Relaxed structures: NiSi

Hydrostatic pressure was applied to NiSi. The atoms and the lattice relaxed at each pressure.

NiSi (Pnma), at 3 GPa, relaxed in r2SCAN (VASP):
{"group": "Pnma", "cell": {"a": 5.098, "b": 3.324, "c": 5.523}, "sites": [["Ni", "4c", 0.0085, 0.25, 0.8122], ["Si", "4c", 0.1783, 0.25, 0.4161]]}

NiSi (Pnma), at 6 GPa, relaxed in r2SCAN (VASP):
{"group": "Pnma", "cell": {"a": 5.07, "b": 3.319, "c": 5.48}, "sites": [["Ni", "4c", 0.0092, 0.25, 0.8131], ["Si", "4c", 0.1774, 0.25, 0.415]]}

NiSi (Pnma), at 12 GPa, relaxed in r2SCAN (VASP):
{"group": "Pnma", "cell": {"a": 5.021, "b": 3.304, "c": 5.407}, "sites": [["Ni", "4c", 0.0105, 0.25, 0.8145], ["Si", "4c", 0.176, 0.25, 0.4132]]}
